Computed properties of CuSbSeTe (P3m1)

This crystal was modelled from AgSbSeTe (P3m1; itself made from MnTe by substitution) by replacing Ag by Cu.

Method
Quantum ESPRESSO relaxed the cell in PBE, with GBRV 1.5 ultrasoft PBE pseudopotentials, cutoffs of 50 Ry for the orbitals and 400 Ry for the density, and Gaussian smearing of 0.02 eV. A copy was also relaxed with the machine-learned potential SevenNet-l3i5.

Computing times, on virtual CPUs of a shared server
Method | k-points | One run
PBE (Quantum ESPRESSO) | 7×7×4 | 6 min on 1 CPU
SevenNet-l3i5 | n/a | under 1 s on 1 CPU
One run is the wall time to compute the 4-atom cell from scratch, at fixed geometry with those k-points, plus any analysis of its bands, orbitals and charges, which differs between methods.

A machine-learned potential finds that this structure, once disturbed, distorts and gains at least 38 meV per atom.

Structure
The crystal is trigonal (P3m1). Its primitive cell in extended XYZ format, in Å:
4
Lattice="4.1833 0 0 -2.0917 3.6229 0 0 0 6.8857" pbc="T T T"
Se 0 2.415 2.323
Cu 0 0 2.747
Sb 0 0 0.067
Te 2.092 1.208 5.192

Cu has 1 Sb at 2.68 and 3 Se at 2.45 Å.

Properties
Method | Formation energy (eV/atom) | Volume per atom (Å³) | Highest TO phonon at Γ (cm⁻¹)
PBE | −0.042 | 26.09 | 181
SevenNet-l3i5 | −0.085 | 27.09 | 215

It has no band gap in PBE.

Stability
At 0 K, PBE finds no imaginary vibration at the zone centre, though SevenNet-l3i5 finds a vibration that is very soft or unstable.